Hexagonal BaMg6Ag3Au from first principles

This crystal was built from BaMg6Ag4 (P-6m2) by replacing 25% of the Ag by Au in an ordered pattern.

Method
Structure relaxed by r2SCAN in the program VASP. Relaxed separately: the machine-learned potential PET-OMAD-S.

Computing times, on virtual CPUs of a shared Intel Xeon server
Method | k-points | One run
r2SCAN (VASP) | 5×5×7 | not given
r2SCAN (GPAW) | 5×5×7 | 11 min on 6 CPUs
r2SCAN+D4 (VASP) | 5×5×7 | not given
PET-OMAD-S | n/a | under 1 s on 1 CPU
One run is the wall time to compute the 11-atom cell from scratch, at fixed geometry with those k-points, plus any analysis of its bands, orbitals and charges, which differs between methods.

The density of states is a broadened average over interpolated bands, and can be 20% or more from the value at the Fermi level itself.

Structure
data_BaMg6Ag3Au
_symmetry_space_group_name_H-M 'P-6m2'
_symmetry_Int_Tables_number 187
_cell_length_a 7.956
_cell_length_b 7.956
_cell_length_c 4.494
_cell_angle_alpha 90
_cell_angle_beta 90
_cell_angle_gamma 120
loop_
_atom_site_label
_atom_site_fract_x
_atom_site_fract_y
_atom_site_fract_z
Mg1 0.1978 0.3955 0
Mg2 0.2529 0.1264 0.5
Au1 0 0 0
Ag1 0.0834 0.5417 0.5
Ba1 0.6667 0.3333 0

Stability
At 0 K, PET-OMAD-S finds no imaginary vibration in a supercell of 22 atoms. Its r2SCAN energy of mixing from BaMg6Ag4 and BaMg6Au4 in the P-6m2 structure is −15 meV/atom.

Properties
Method | Formation energy (eV/atom) | Volume per atom (Å³) | Bulk modulus (GPa) | Density of states within 0.4 eV of E_F (states/eV per atom)
r2SCAN | −0.289 | 22.40 | n/a | 0.51
PET-OMAD-S | −0.291 | 21.98 | 49 | n/a

It has no band gap in r2SCAN.